Relaxed structures: TaNbN2

The Nb and Ta atoms of TaNbN2 were arranged in different patterns on the sites that they share. All patterns used one cell of 24 atoms with 12 of these sites, and the atoms and the lattice relaxed.

TaNbN2 (Pmm2), Pmm2 order with 25% unlike pairs, relaxed in r2SCAN (VASP):
{"group": "Pmm2", "cell": {"a": 2.911, "b": 9.033, "c": 10.438}, "sites": [["N", "1a", 0, 0, 0.3053], ["N", "1a", 0, 0, 0.8034], ["N", "1b", 0, 0.5, 0.0545], ["N", "1b", 0, 0.5, 0.5544], ["N", "2g", 0, 0.1956, 0.0983], ["N", "2g", 0, 0.1961, 0.5974], ["N", "2g", 0, 0.3033, 0.8463], ["N", "2g", 0, 0.305, 0.3493], ["Nb", "1a", 0, 0, 0.0009], ["Nb", "1b", 0, 0.5, 0.2499], ["Nb", "2h", 0.5, 0.1667, 0.2506], ["Nb", "2h", 0.5, 0.333, 0], ["Ta", "1a", 0, 0, 0.4994], ["Ta", "1b", 0, 0.5, 0.7503], ["Ta", "2h", 0.5, 0.1664, 0.7493], ["Ta", "2h", 0.5, 0.3339, 0.4999]]}

TaNbN2 (Pmm2), Pmm2 order with 25% unlike pairs, relaxed in PBEsol (VASP):
{"group": "Pmm2", "cell": {"a": 2.894, "b": 8.98, "c": 10.376}, "sites": [["N", "1a", 0, 0, 0.3042], ["N", "1a", 0, 0, 0.8033], ["N", "1b", 0, 0.5, 0.054], ["N", "1b", 0, 0.5, 0.5537], ["N", "2g", 0, 0.1963, 0.0985], ["N", "2g", 0, 0.1966, 0.5978], ["N", "2g", 0, 0.3028, 0.8471], ["N", "2g", 0, 0.3042, 0.3492], ["Nb", "1a", 0, 0, 0.0011], ["Nb", "1b", 0, 0.5, 0.2498], ["Nb", "2h", 0.5, 0.1667, 0.2503], ["Nb", "2h", 0.5, 0.3331, 0.0001], ["Ta", "1a", 0, 0, 0.4992], ["Ta", "1b", 0, 0.5, 0.7504], ["Ta", "2h", 0.5, 0.1664, 0.7495], ["Ta", "2h", 0.5, 0.3338, 0.4998]]}

TaNbN2 (Pm), Pm order with 42% unlike pairs, relaxed in r2SCAN (VASP):
{"group": "Pm", "cell": {"a": 9.035, "b": 2.913, "c": 10.438, "beta": 90.01}, "sites": [["N", "1a", 0.0005, 0, 0.3055], ["N", "1a", 0.1949, 0, 0.5993], ["N", "1a", 0.1968, 0, 0.0973], ["N", "1a", 0.3037, 0, 0.8481], ["N", "1a", 0.3059, 0, 0.3484], ["N", "1a", 0.4984, 0, 0.0546], ["N", "1a", 0.5004, 0, 0.5563], ["N", "1a", 0.6946, 0, 0.3476], ["N", "1a", 0.6972, 0, 0.8461], ["N", "1a", 0.8045, 0, 0.0979], ["N", "1a", 0.806, 0, 0.5984], ["N", "1a", 0, 0, 0.8042], ["Nb", "1a", 0.9998, 0, 0.0009], ["Nb", "1b", 0.1676, 0.5, 0.2506], ["Nb", "1b", 0.3342, 0.5, 0.5012], ["Nb", "1b", 0.6664, 0.5, 0.5005], ["Nb", "1b", 0.667, 0.5, 0.9996], ["Nb", "1b", 0.8333, 0.5, 0.2501], ["Ta", "1a", 0.0006, 0, 0.5001], ["Ta", "1a", 0.5, 0, 0.2503], ["Ta", "1a", 0.5005, 0, 0.7504], ["Ta", "1b", 0.1659, 0.5, 0.7501], ["Ta", "1b", 0.333, 0.5, 0.0003], ["Ta", "1b", 0.8343, 0.5, 0.7493]]}

TaNbN2 (Pm), Pm order with 42% unlike pairs, relaxed in PBEsol (VASP):
{"group": "Pm", "cell": {"a": 8.981, "b": 2.895, "c": 10.377, "beta": 90.01}, "sites": [["N", "1a", 0, 0, 0.8039], ["N", "1a", 0.0004, 0, 0.3045], ["N", "1a", 0.1958, 0, 0.5993], ["N", "1a", 0.1971, 0, 0.0978], ["N", "1a", 0.3032, 0, 0.8485], ["N", "1a", 0.3049, 0, 0.3487], ["N", "1a", 0.4989, 0, 0.054], ["N", "1a", 0.5004, 0, 0.5552], ["N", "1a", 0.6956, 0, 0.3481], ["N", "1a", 0.6976, 0, 0.8469], ["N", "1a", 0.8038, 0, 0.0983], ["N", "1a", 0.805, 0, 0.5986], ["Nb", "1a", 0.9998, 0, 0.001], ["Nb", "1b", 0.1675, 0.5, 0.2505], ["Nb", "1b", 0.3341, 0.5, 0.5009], ["Nb", "1b", 0.6665, 0.5, 0.5004], ["Nb", "1b", 0.6671, 0.5, 0.9998], ["Nb", "1b", 0.8334, 0.5, 0.2501], ["Ta", "1a", 0.0005, 0, 0.4999], ["Ta", "1a", 0.5001, 0, 0.2504], ["Ta", "1a", 0.5005, 0, 0.7503], ["Ta", "1b", 0.1661, 0.5, 0.7502], ["Ta", "1b", 0.333, 0.5, 0.0003], ["Ta", "1b", 0.8342, 0.5, 0.7496]]}

TaNbN2 (Pmm2), Pmm2 order with 33% unlike pairs, relaxed in r2SCAN (VASP):
{"group": "Pmm2", "cell": {"a": 2.912, "b": 9.034, "c": 5.219}, "sites": [["N", "1a", 0, 0, 0.111], ["N", "1b", 0, 0.5, 0.6079], ["N", "2g", 0, 0.1948, 0.699], ["N", "2g", 0, 0.3031, 0.1935], ["Nb", "1b", 0, 0.5, 0.9986], ["Nb", "2h", 0.5, 0.3333, 0.5], ["Ta", "1a", 0, 0, 0.5029], ["Ta", "2h", 0.5, 0.1664, 0.0008]]}

TaNbN2 (Pmm2), Pmm2 order with 33% unlike pairs, relaxed in PBEsol (VASP):
{"group": "Pmm2", "cell": {"a": 2.895, "b": 8.979, "c": 5.188}, "sites": [["N", "1a", 0, 0, 0.1093], ["N", "1b", 0, 0.5, 0.6071], ["N", "2g", 0, 0.1958, 0.699], ["N", "2g", 0, 0.3029, 0.1948], ["Nb", "1b", 0, 0.5, 0.999], ["Nb", "2h", 0.5, 0.3335, 0.5], ["Ta", "1a", 0, 0, 0.5026], ["Ta", "2h", 0.5, 0.1666, 0.0008]]}

TaNbN2 (Pm), Pm order with 33% unlike pairs, relaxed in r2SCAN (VASP):
{"group": "Pm", "cell": {"a": 9.033, "b": 2.912, "c": 10.438, "beta": 90.0}, "sites": [["N", "1a", 0.1959, 0, 0.0977], ["N", "1a", 0.1966, 0, 0.5958], ["N", "1a", 0.3049, 0, 0.3488], ["N", "1a", 0.3052, 0, 0.8472], ["N", "1a", 0.5002, 0, 0.0551], ["N", "1a", 0.5002, 0, 0.5543], ["N", "1a", 0.6965, 0, 0.8475], ["N", "1a", 0.6967, 0, 0.3491], ["N", "1a", 0.8044, 0, 0.5985], ["N", "1a", 0.8048, 0, 0.1005], ["N", "1a", 0.9985, 0, 0.8044], ["N", "1a", 0.9987, 0, 0.305], ["Nb", "1a", 0.0002, 0, 0.0009], ["Nb", "1a", 0.5001, 0, 0.2501], ["Nb", "1b", 0.1666, 0.5, 0.2498], ["Nb", "1b", 0.1666, 0.5, 0.7494], ["Nb", "1b", 0.3338, 0.5, 0.9999], ["Nb", "1b", 0.6669, 0.5, 0.0012], ["Ta", "1a", 0.0003, 0, 0.4999], ["Ta", "1a", 0.5003, 0, 0.7506], ["Ta", "1b", 0.3339, 0.5, 0.4993], ["Ta", "1b", 0.667, 0.5, 0.5005], ["Ta", "1b", 0.8334, 0.5, 0.7505], ["Ta", "1b", 0.8336, 0.5, 0.2512]]}

TaNbN2 (Pm), Pm order with 33% unlike pairs, relaxed in PBEsol (VASP):
{"group": "Pm", "cell": {"a": 8.979, "b": 2.895, "c": 10.376, "beta": 90.0}, "sites": [["N", "1a", 0.1966, 0, 0.0981], ["N", "1a", 0.1972, 0, 0.5967], ["N", "1a", 0.3042, 0, 0.3488], ["N", "1a", 0.3042, 0, 0.8478], ["N", "1a", 0.5001, 0, 0.0544], ["N", "1a", 0.5002, 0, 0.5537], ["N", "1a", 0.697, 0, 0.8481], ["N", "1a", 0.6971, 0, 0.3491], ["N", "1a", 0.8038, 0, 0.5987], ["N", "1a", 0.8042, 0, 0.1002], ["N", "1a", 0.999, 0, 0.804], ["N", "1a", 0.9992, 0, 0.3041], ["Nb", "1a", 0.0003, 0, 0.0009], ["Nb", "1a", 0.5, 0, 0.2499], ["Nb", "1b", 0.1666, 0.5, 0.7497], ["Nb", "1b", 0.1667, 0.5, 0.2498], ["Nb", "1b", 0.3337, 0.5, 0], ["Nb", "1b", 0.6669, 0.5, 0.0011], ["Ta", "1a", 0.0004, 0, 0.4999], ["Ta", "1a", 0.5001, 0, 0.7507], ["Ta", "1b", 0.3338, 0.5, 0.4994], ["Ta", "1b", 0.6669, 0.5, 0.5004], ["Ta", "1b", 0.8335, 0.5, 0.2509], ["Ta", "1b", 0.8335, 0.5, 0.7506]]}
